Ca2CuBiO4 (P4/mmm)

Ca2CuBiO4 was derived from Ca2CuSbO4 (P4/mmm; itself made from SrFeO2 by substitution) by replacing Sb by Bi.

PBE: plane-wave DFT (GPAW), gave the structure
MACE-MPA-0: machine-learned potential, relaxed for itself

Computing times, on virtual CPUs of a shared server
Method | k-points | One run
PBE (GPAW) | 10×10×6 | 2.7 min on 6 CPUs
r2SCAN+D3(BJ) (VASP) | 10×10×6 | not given
MACE-MPA-0 | n/a | under 1 s on 1 CPU
One run is the wall time to compute the 8-atom cell from scratch, at fixed geometry with those k-points, plus any analysis of its bands, orbitals and charges, which differs between methods.

A machine-learned potential finds that this structure, once disturbed, distorts and gains at least 286 meV per atom. The density of states is a broadened average over interpolated bands, and can be 20% or more from the value at the Fermi level itself.

The crystal is tetragonal (P4/mmm). Its primitive cell in extended XYZ format, in Å:
8
Lattice="4.2992 0 0 0 4.2992 0 0 0 6.3956" pbc="T T T"
O 2.15 0 0
O 0 2.15 0
O 2.15 0 3.198
O 0 2.15 3.198
Ca 2.15 2.15 1.749
Ca 2.15 2.15 4.647
Cu 0 0 3.198
Bi 0 0 0

At 0 K, local-orbital PBE in the program CP2K finds it unstable, with imaginary vibration at the zone centre (down to 188i cm⁻¹).

Method | Formation energy (eV/atom) | Volume per atom (Å³) | Density of states at E_F (states/eV per atom) | Highest phonon at Γ (cm⁻¹)
PBE | −1.529 | 14.78 | 0.20 | n/a
MACE-MPA-0 | −1.706 | 14.71 | n/a | 517

It has no band gap in PBE, and the states at the Fermi level are mainly Cu d and O p.